Relaxed structures: CaPtN

One point defect at a time was put into CaPtN: N vacancy; Ca vacancy; N interstitial. The perfect cell has 24 atoms. Its lattice was held, and the atoms relaxed.

A neutral N vacancy in CaPtN (P42/mmc), 24-atom cell, relaxed in r2SCAN:
{"group": "Immm", "cell": {"a": 7.56, "b": 7.56, "c": 14.105}, "sites": [["Ca", "8m", 0.2324, 0.5, 0.1191], ["Ca", "8m", 0.247, 0, 0.1249], ["N", "2b", 0, 0.5, 0.5], ["N", "2c", 0, 0, 0.5], ["N", "2d", 0, 0.5, 0], ["N", "8k", 0.25, 0.25, 0.25], ["Pt", "4g", 0, 0.2018, 0], ["Pt", "4h", 0, 0.2498, 0.5], ["Pt", "8l", 0, 0.2494, 0.2505]]}

A neutral N vacancy in CaPtN (P42/mmc), 24-atom cell, relaxed in PBEsol:
{"group": "Immm", "cell": {"a": 7.521, "b": 7.521, "c": 13.932}, "sites": [["Ca", "8m", 0.2337, 0.5, 0.1197], ["Ca", "8m", 0.2465, 0, 0.1246], ["N", "2b", 0, 0.5, 0.5], ["N", "2c", 0, 0, 0.5], ["N", "2d", 0, 0.5, 0], ["N", "8k", 0.25, 0.25, 0.25], ["Pt", "4g", 0, 0.2076, 0], ["Pt", "4h", 0, 0.2499, 0.5], ["Pt", "8l", 0, 0.2491, 0.2506]]}

A neutral Ca vacancy in CaPtN (P42/mmc), 24-atom cell, relaxed in r2SCAN:
{"group": "I-4m2", "cell": {"a": 7.56, "c": 14.105}, "sites": [["Ca", "2b", 0, 0, 0.5], ["Ca", "2c", 0, 0.5, 0.25], ["Ca", "2d", 0, 0.5, 0.75], ["Ca", "4e", 0, 0, 0.2406], ["Ca", "4f", 0, 0.5, 0.0021], ["N", "8i", 0, 0.2476, 0.3734], ["N", "8i", 0, 0.2601, 0.8744], ["Pt", "16j", 0.2424, 0.2514, 0.6267]]}

A neutral Ca vacancy in CaPtN (P42/mmc), 24-atom cell, relaxed in PBEsol:
{"group": "I-4m2", "cell": {"a": 7.521, "c": 13.932}, "sites": [["Ca", "2b", 0, 0, 0.5], ["Ca", "2c", 0, 0.5, 0.25], ["Ca", "2d", 0, 0.5, 0.75], ["Ca", "4e", 0, 0, 0.2403], ["Ca", "4f", 0, 0.5, 0.0023], ["N", "8i", 0, 0.2469, 0.3731], ["N", "8i", 0, 0.2597, 0.8748], ["Pt", "16j", 0.2419, 0.2513, 0.6268]]}

A neutral N interstitial in CaPtN (P42/mmc), 24-atom cell, relaxed in r2SCAN:
{"group": "Immm", "cell": {"a": 7.56, "b": 7.56, "c": 14.105}, "sites": [["Ca", "8l", 0, 0.2315, 0.116], ["Ca", "8l", 0, 0.2514, 0.3693], ["N", "2a", 0, 0, 0], ["N", "4i", 0, 0, 0.2503], ["N", "4j", 0, 0.5, 0.2425], ["N", "8n", 0.2246, 0.2481, 0.5], ["Pt", "4e", 0.2113, 0.5, 0.5], ["Pt", "4f", 0.2366, 0, 0.5], ["Pt", "8m", 0.2489, 0.5, 0.2458]]}

A neutral N interstitial in CaPtN (P42/mmc), 24-atom cell, relaxed in PBEsol:
{"group": "Immm", "cell": {"a": 7.521, "b": 7.521, "c": 13.932}, "sites": [["Ca", "8l", 0, 0.2317, 0.1164], ["Ca", "8l", 0, 0.2514, 0.3693], ["N", "2a", 0, 0, 0], ["N", "4i", 0, 0, 0.2504], ["N", "4j", 0, 0.5, 0.2422], ["N", "8n", 0.2249, 0.2483, 0.5], ["Pt", "4e", 0.2122, 0.5, 0.5], ["Pt", "4f", 0.2365, 0, 0.5], ["Pt", "8m", 0.2489, 0.5, 0.2453]]}
